Relaxed structures: WNb3

Biaxial strain was applied to WNb3 in the (100) plane. Positive strain is tensile. Indices refer to the conventional cell of the ordered crystal (P4/mmm). On the cubic axes of the simpler crystal in which Nb and W aren't told apart, (100) is of the type {110}. The atoms and the rest of the lattice relaxed, so that the only stress is the imposed one.

WNb3 (P4/mmm), -0.8% biaxial strain in the (100) plane, relaxed in PBEsol:
{"group": "Pmmm", "cell": {"a": 3.211, "b": 4.538, "c": 4.628}, "sites": [["Nb", "1b", 0.5, 0, 0], ["Nb", "1c", 0, 0, 0.5], ["Nb", "1e", 0, 0.5, 0], ["W", "1h", 0.5, 0.5, 0.5]]}

WNb3 (P4/mmm), +0.8% biaxial strain in the (100) plane, relaxed in PBEsol:
{"group": "Pmmm", "cell": {"a": 3.263, "b": 4.524, "c": 4.611}, "sites": [["Nb", "1b", 0.5, 0, 0], ["Nb", "1c", 0, 0, 0.5], ["Nb", "1e", 0, 0.5, 0], ["W", "1h", 0.5, 0.5, 0.5]]}

WNb3 (P4/mmm), +1.6% biaxial strain in the (100) plane, relaxed in PBEsol:
{"group": "Pmmm", "cell": {"a": 3.289, "b": 4.477, "c": 4.648}, "sites": [["Nb", "1b", 0.5, 0, 0], ["Nb", "1c", 0, 0, 0.5], ["Nb", "1e", 0, 0.5, 0], ["W", "1h", 0.5, 0.5, 0.5]]}

WNb3 (P4/mmm), +1.6% biaxial strain in the (100) plane, other dimensions held, relaxed in PBEsol:
{"group": "Pmmm", "cell": {"a": 3.289, "b": 4.575, "c": 4.648}, "sites": [["Nb", "1b", 0.5, 0, 0], ["Nb", "1c", 0, 0, 0.5], ["Nb", "1e", 0, 0.5, 0], ["W", "1h", 0.5, 0.5, 0.5]]}
